Relaxed structures: NiAu

Films of NiAu with (110) faces were cut to different thicknesses. Each has the bulk's composition, and bare surfaces. The in-plane lattice was held at the bulk's, and all atoms relaxed.

The (110) surface of NiAu (P4/mmm), 4.2 Å film, spin-polarized, relaxed in PBE (VASP):
4
Lattice="3.3421 0 0 0 4.1462 0 0 0 15.084" pbc="T T F"
Au 1.671 0 6.362
Ni 0 2.073 6.729
Ni 0 0 8.355
Au 1.671 2.073 8.722

The (110) surface of NiAu (P4/mmm), 6.3 Å film, spin-polarized, relaxed in PBE (VASP):
6
Lattice="3.3421 0 0 0 4.1462 0 0 0 17.168" pbc="T T F"
Au 1.671 0 6.476
Ni 0 2.073 6.618
Ni 0 0 8.584
Au 1.671 2.073 8.584
Ni 0 2.073 10.55
Au 1.671 0 10.692

The (110) surface of NiAu (P4/mmm), 8.3 Å film, spin-polarized, relaxed in PBE (VASP):
8
Lattice="3.3421 0 0 0 4.1462 0 0 0 19.2519" pbc="T T F"
Au 1.671 0 6.455
Ni 0 2.073 6.667
Ni 0 0 8.504
Au 1.671 2.073 8.644
Au 1.671 0 10.608
Ni 0 2.073 10.748
Ni 0 0 12.585
Au 1.671 2.073 12.797

The (110) surface of NiAu (P4/mmm), 10.4 Å film, spin-polarized, relaxed in PBE (VASP):
10
Lattice="3.3421 0 0 0 4.1462 0 0 0 21.3359" pbc="T T F"
Au 1.671 0 6.472
Ni 0 2.073 6.651
Ni 0 0 8.546
Au 1.671 2.073 8.629
Au 1.671 0 10.668
Ni 0 2.073 10.668
Au 1.671 2.073 12.707
Ni 0 0 12.79
Ni 0 2.073 14.685
Au 1.671 0 14.864
